Relaxed structures: Ti3Ta2NbRu6

One point defect at a time was put into Ti3Ta2NbRu6: Ti vacancy (site 3 of 3); Ti-on-Ru antisite (site 2 of 3). The perfect cell has 24 atoms. Its lattice was held, and the atoms relaxed.

Ti3Ta2NbRu6 (I4mm), relaxed in r2SCAN+SOC:
{"group": "I4mm", "cell": {"a": 4.398, "c": 18.713}, "sites": [["Nb", "2a", 0, 0, 0.7507], ["Ru", "4b", 0, 0.5, 0], ["Ru", "4b", 0, 0.5, 0.1658], ["Ru", "4b", 0, 0.5, 0.3341], ["Ta", "2a", 0, 0, 0.4157], ["Ta", "2a", 0, 0, 0.5834], ["Ti", "2a", 0, 0, 0.0838], ["Ti", "2a", 0, 0, 0.2492], ["Ti", "2a", 0, 0, 0.9173]]}

A neutral Ti vacancy (site 3 of 3) in Ti3Ta2NbRu6 (I4mm), 24-atom cell, relaxed in r2SCAN:
23
Lattice="-4.3989 4.3989 0 4.3989 4.3989 0 2.1994 2.1994 -9.3553" pbc="T T T"
Ta 0 4.399 -7.784
Ta 4.399 4.399 -7.782
Ti 2.199 6.598 -7.754
Ti 2.199 2.199 -7.712
Ru 2.199 4.403 -6.239
Ru 0.004 6.598 -6.239
Ru 4.394 6.599 -6.239
Ru 2.2 8.793 -6.239
Nb 0 4.399 -4.666
Nb 4.399 4.399 -4.663
Ti 2.199 6.598 -4.704
Ru 0.002 2.2 -3.12
Ru -2.199 4.401 -3.12
Ru 2.199 4.397 -3.12
Ru -0.002 6.598 -3.12
Ta 2.199 2.199 -1.641
Ti 0 4.399 -1.554
Ta 2.199 6.598 -1.616
Ti 4.399 4.399 -1.549
Ru 0.008 2.193 -0.001
Ru -2.206 4.407 -0.001
Ru 2.206 4.391 -0.001
Ru -0.008 6.605 -0.001

A neutral Ti vacancy (site 3 of 3) in Ti3Ta2NbRu6 (I4mm), 24-atom cell, relaxed in PBEsol:
23
Lattice="-4.3724 4.3724 0 4.3723 4.3723 0 2.1861 2.1861 -9.3091" pbc="T T T"
Ti 2.186 2.186 -7.68
Ta 0 4.372 -7.746
Ta 4.372 4.372 -7.74
Ti 2.186 6.558 -7.715
Ru 2.186 4.37 -6.201
Ru -0.002 6.558 -6.201
Ru 4.374 6.559 -6.201
Ru 2.186 8.747 -6.201
Ti 2.186 6.558 -4.68
Nb 0 4.372 -4.643
Nb 4.372 4.372 -4.64
Ru 0.007 2.187 -3.11
Ru -2.186 4.379 -3.11
Ru 2.186 4.365 -3.11
Ru -0.007 6.558 -3.11
Ta 2.186 2.186 -1.627
Ta 2.186 6.558 -1.608
Ti 0 4.372 -1.547
Ti 4.372 4.372 -1.545
Ru 0.008 2.179 -0.001
Ru -2.194 4.381 -0.001
Ru 2.194 4.364 -0.001
Ru -0.008 6.566 -0.001

A neutral Ti vacancy (site 3 of 3) in Ti3Ta2NbRu6 (I4mm), 24-atom cell, relaxed in r2SCAN+SOC:
23
Lattice="-4.3977 4.3977 0 4.3977 4.3977 0 2.1988 2.1988 -9.3564" pbc="T T T"
Ta 0 4.398 -7.785
Ta 4.398 4.398 -7.783
Ti 2.199 6.597 -7.755
Ti 2.199 2.199 -7.714
Ru 2.198 4.402 -6.24
Ru 0.004 6.596 -6.24
Ru 4.393 6.597 -6.24
Ru 2.199 8.791 -6.24
Nb 0 4.398 -4.666
Nb 4.398 4.398 -4.663
Ti 2.199 6.597 -4.704
Ru 0.002 2.199 -3.12
Ru -2.198 4.399 -3.12
Ru 2.198 4.396 -3.12
Ru -0.002 6.596 -3.12
Ta 2.199 2.199 -1.639
Ti 0 4.398 -1.555
Ta 2.199 6.597 -1.616
Ti 4.398 4.398 -1.55
Ru 0.008 2.192 -0.001
Ru -2.206 4.405 -0.001
Ru 2.206 4.39 -0.001
Ru -0.008 6.603 -0.001

A neutral Ti-on-Ru antisite (site 2 of 3) in Ti3Ta2NbRu6 (I4mm), 24-atom cell, relaxed in r2SCAN:
24
Lattice="-4.3989 4.3989 0 4.3989 4.3989 0 2.1994 2.1994 -9.3553" pbc="T T T"
Ti 2.194 2.2 -7.787
Ta 0 4.393 -7.786
Ta 4.399 4.404 -7.786
Ti 2.205 6.598 -7.787
Ru 2.199 4.399 -6.248
Ru 0 6.598 -6.247
Ti 4.399 6.598 -6.219
Ru 2.199 8.798 -6.249
Nb 0 4.375 -4.683
Nb 4.399 4.423 -4.683
Ti -2.19 6.599 -4.697
Ti 2.19 6.598 -4.697
Ru 0 2.199 -3.08
Ru -2.199 4.399 -3.099
Ru 2.199 4.399 -3.106
Ru 0 6.598 -3.103
Ta 2.2 2.199 -1.576
Ta 2.199 6.599 -1.576
Ti 0.001 4.401 -1.547
Ti -0.001 8.796 -1.547
Ru 0 2.199 -0.006
Ru -2.199 4.399 -0.01
Ru 2.199 4.399 -0.025
Ru 0 6.598 -0.013

A neutral Ti-on-Ru antisite (site 2 of 3) in Ti3Ta2NbRu6 (I4mm), 24-atom cell, relaxed in PBEsol:
24
Lattice="-4.3724 4.3724 0 4.3723 4.3723 0 2.1861 2.1861 -9.3091" pbc="T T T"
Ti 2.18 2.187 -7.748
Ta 0 4.367 -7.747
Ta 4.372 4.378 -7.747
Ti 2.193 6.558 -7.748
Ru 2.186 4.372 -6.214
Ru 0 6.558 -6.213
Ti 4.372 6.558 -6.189
Ru 2.186 8.745 -6.215
Nb -0.001 4.349 -4.66
Nb 4.373 4.395 -4.66
Ti -2.178 6.559 -4.672
Ti 2.178 6.558 -4.672
Ru 0 2.186 -3.069
Ru -2.186 4.372 -3.086
Ru 2.186 4.372 -3.093
Ru 0 6.558 -3.095
Ta -2.185 6.557 -1.568
Ta 2.185 6.559 -1.568
Ti 0 4.374 -1.54
Ti 0 8.743 -1.54
Ru 0 2.186 -0.006
Ru -2.186 4.372 -0.005
Ru 2.186 4.372 -0.023
Ru 0 6.558 -0.013

A neutral Ti-on-Ru antisite (site 2 of 3) in Ti3Ta2NbRu6 (I4mm), 24-atom cell, relaxed in r2SCAN+SOC:
24
Lattice="-4.3977 4.3977 0 4.3977 4.3977 0 2.1988 2.1988 -9.3564" pbc="T T T"
Ti 2.193 2.199 -7.787
Ta 0 4.392 -7.787
Ta 4.397 4.403 -7.787
Ti 2.205 6.596 -7.787
Ru 2.199 8.795 -6.25
Ru 2.199 4.398 -6.249
Ru 0 6.597 -6.248
Ti 4.398 6.597 -6.22
Nb 0 4.373 -4.684
Nb 4.398 4.422 -4.684
Ti -2.19 6.597 -4.697
Ti 2.19 6.596 -4.697
Ru 0 2.199 -3.08
Ru -2.199 4.398 -3.098
Ru 2.199 4.398 -3.106
Ru 0 6.597 -3.103
Ta 2.199 2.198 -1.575
Ta 2.199 6.597 -1.575
Ti 0 4.4 -1.547
Ti 0 8.793 -1.547
Ru 0 2.199 -0.006
Ru -2.199 4.398 -0.01
Ru 2.199 4.398 -0.025
Ru 0 6.597 -0.013
